Relaxed structures: Ba2LaRuO6

In Ba2LaRuO6, one O atom in 18 was replaced by N, F or Cl. All runs used one cell of 30 atoms, in which the atoms and the lattice relaxed.

Ba2LaRuO6 (R-3), spin-polarized, not the ground state, relaxed in r2SCAN:
{"group": "R-3", "cell": {"a": 6.085, "c": 14.678}, "sites": [["Ba", "6c", 0, 0, 0.252], ["La", "3a", 0, 0, 0], ["O", "18f", 0.0334, 0.4719, 0.2434], ["Ru", "3b", 0, 0, 0.5]]}

N substituting for O in Ba2LaRuO6 (R-3), 1 in 18, spin-polarized, not the ground state, relaxed in r2SCAN:
30
Lattice="-6.006 0.0413 -0.0031 3.0385 -5.3 0.0076 0.0062 -0.017 14.9176" pbc="T T T"
La -0.027 -0.01 0.02
O -2.877 -3.214 1.162
Ba 0.008 -3.503 1.278
O -1.788 -0.678 1.41
O -4.531 -1.003 1.486
Ru -3.021 -1.763 2.484
O -4.256 -2.842 3.542
O -1.509 -2.527 3.469
Ba -0.056 -0.064 3.738
O -3.174 -0.308 3.781
La 0 -3.573 4.979
O 0.164 -1.486 6.09
Ba -3.036 -1.816 6.159
O 1.578 -4.557 6.387
O -1.718 -4.169 6.44
Ru -0.008 -0.096 7.477
O -4.27 -0.749 8.312
Ba -0.014 -3.651 8.633
N -0.977 -0.826 8.624
O -2.932 -3.682 8.778
La -3.063 -1.777 9.99
O 0.131 -4.938 11.084
Ba -2.95 -5.177 11.285
O 1.225 -2.41 11.394
O -1.513 -2.716 11.508
Ru -0.001 -3.522 12.446
O 1.527 -4.311 13.406
O -1.23 -4.623 13.496
Ba -3.022 -1.778 13.716
O -0.115 -2.097 13.793

N substituting for O in Ba2LaRuO6 (R-3), 1 in 18, spin-polarized, not the ground state, relaxed in PBEsol:
30
Lattice="-5.9426 0.0428 0.0017 3.008 -5.2699 0.0146 -0.0059 -0.0437 14.7863" pbc="T T T"
La -0.027 -0.011 0.013
O -2.835 -3.192 1.148
Ba 0.01 -3.474 1.269
O -1.792 -0.647 1.393
O -4.519 -1.018 1.5
Ru -2.989 -1.753 2.469
O -1.461 -2.497 3.435
O -4.188 -2.856 3.539
Ba -0.058 -0.075 3.689
O -3.153 -0.312 3.775
La 0.001 -3.553 4.942
O 0.169 -1.464 6.019
Ba -2.998 -1.796 6.098
O 1.542 -4.55 6.362
O -1.709 -4.126 6.403
Ru -0.011 -0.105 7.413
O -4.216 -0.748 8.223
Ba -0.015 -3.648 8.579
N -0.965 -0.877 8.57
O -2.923 -3.695 8.72
La -3.034 -1.781 9.904
O 0.125 -4.932 10.973
Ba -2.927 -5.159 11.189
O 1.176 -2.396 11.277
O -1.544 -2.744 11.427
Ru -0.012 -3.527 12.339
O 1.533 -4.293 13.275
O -1.207 -4.654 13.393
Ba -3.006 -1.807 13.6
O -0.137 -2.12 13.691

F substituting for O in Ba2LaRuO6 (R-3), 1 in 18, spin-polarized, not the ground state, relaxed in r2SCAN:
30
Lattice="-6.0453 0.0104 0.001 3.032 -5.2907 0.0408 -0.0017 -0.1143 14.812" pbc="T T T"
La -0.01 -0.007 0.012
O -2.83 -3.264 1.234
Ba 0.004 -3.497 1.264
O -4.543 -1.077 1.441
O -1.792 -0.684 1.382
Ru -3.018 -1.759 2.482
O -1.496 -2.44 3.519
O -4.247 -2.825 3.589
Ba 3.025 -5.313 3.705
O -3.212 -0.244 3.734
La 0.027 -3.518 4.965
Ba -3.034 -1.726 6.076
O 0.213 -1.426 6.067
O 1.52 -4.555 6.445
O -1.743 -4.134 6.409
Ru -2.924 -5.265 7.388
O -4.419 -0.787 8.365
F -1.236 -1.296 8.456
Ba 0.005 -3.722 8.707
O -3.224 -3.992 8.826
La -3.109 -1.899 9.938
O 0.197 -5.138 11.083
Ba 3.021 -5.366 11.247
O -1.524 -2.928 11.326
O 1.215 -2.55 11.284
Ru -0.019 -3.642 12.376
O -1.259 -4.725 13.436
O 1.506 -4.335 13.403
O -0.209 -2.152 13.635
Ba -3.033 -1.9 13.648

F substituting for O in Ba2LaRuO6 (R-3), 1 in 18, spin-polarized, not the ground state, relaxed in PBEsol:
30
Lattice="-5.978 0.0027 0.0018 2.9915 -5.271 0.0407 -0.0039 -0.116 14.6723" pbc="T T T"
La -0.008 -0.009 0.008
Ba 0 -3.481 1.234
O -2.793 -3.271 1.225
O -1.798 -0.675 1.344
O -4.532 -1.117 1.45
Ru -2.982 -1.762 2.462
O -1.435 -2.415 3.475
O -4.165 -2.848 3.601
Ba -0.002 -0.047 3.603
O -3.177 -0.246 3.711
La 0.026 -3.505 4.911
Ba -3.003 -1.709 5.991
O 0.218 -1.431 5.992
O -1.777 -4.115 6.324
O 1.445 -4.613 6.44
Ru -2.901 -5.248 7.313
O -4.375 -0.754 8.264
F -1.181 -1.293 8.402
O -3.189 -3.956 8.742
Ba -0.004 -3.71 8.662
La -3.076 -1.892 9.847
O 0.192 -5.12 10.963
O 1.161 -2.522 11.135
Ba -2.996 -5.318 11.155
O -1.56 -2.945 11.235
Ru -0.026 -3.629 12.257
O -1.222 -4.732 13.336
O 1.524 -4.288 13.26
O -0.218 -2.142 13.508
Ba -3 -1.913 13.535

Cl substituting for O in Ba2LaRuO6 (R-3), 1 in 18, spin-polarized, not the ground state, relaxed in r2SCAN:
30
Lattice="-6.0912 -0.0606 0.0691 2.9939 -5.3111 0.0497 -0.1641 -0.234 14.9566" pbc="T T T"
La -0.067 -0.003 0.054
Ba -0.096 -3.517 1.295
O -2.925 -3.335 1.315
O -1.865 -0.749 1.38
O -4.631 -1.148 1.515
Ru -3.082 -1.801 2.543
O -1.543 -2.471 3.551
O -4.307 -2.856 3.668
Ba -3.096 -5.379 3.795
O -3.235 -0.254 3.755
La 0.014 -3.526 5.017
O 0.247 -1.337 5.97
Ba -3.122 -1.831 6.079
O 1.604 -4.438 6.448
O -1.694 -4.182 6.477
Ru -2.908 -5.32 7.44
O -4.371 -0.955 8.349
Cl -1.235 -1.395 8.639
Ba -0.07 -4.116 8.823
O -3.157 -4.13 8.963
La -3.482 -2.163 10.176
O -0.214 -5.4 11.349
O 0.831 -2.81 11.332
Ba -0.231 -0.19 11.471
O -1.933 -3.153 11.671
Ru -0.336 -3.829 12.576
O 1.258 -4.475 13.553
O -1.51 -4.872 13.764
O -0.408 -2.264 13.772
Ba -3.275 -2.072 13.912

Cl substituting for O in Ba2LaRuO6 (R-3), 1 in 18, spin-polarized, not the ground state, relaxed in PBEsol:
30
Lattice="-6.0238 -0.0648 0.0656 2.9569 -5.2796 0.053 -0.1553 -0.2392 14.8249" pbc="T T T"
La -0.065 -0.007 0.046
Ba -0.094 -3.493 1.269
O -2.869 -3.333 1.306
O -1.858 -0.731 1.361
O -4.607 -1.183 1.511
Ru -3.043 -1.799 2.522
O -1.486 -2.438 3.526
Ba -3.063 -5.377 3.728
O -4.232 -2.878 3.666
O -3.212 -0.252 3.738
La 0.017 -3.505 4.962
O 0.271 -1.333 5.893
Ba -3.075 -1.795 5.995
O 1.554 -4.475 6.438
O -1.698 -4.142 6.433
Ru -2.878 -5.292 7.371
O -4.335 -0.932 8.257
Cl -1.219 -1.39 8.543
Ba -0.071 -4.089 8.786
O -3.134 -4.103 8.895
La -3.431 -2.152 10.099
O -0.188 -5.367 11.224
O 0.81 -2.774 11.221
Ba 2.732 -5.459 11.426
O -1.936 -3.15 11.565
Ru -0.328 -3.812 12.465
O 1.271 -4.433 13.434
O -1.479 -4.878 13.643
O -0.422 -2.259 13.663
Ba -3.23 -2.086 13.807
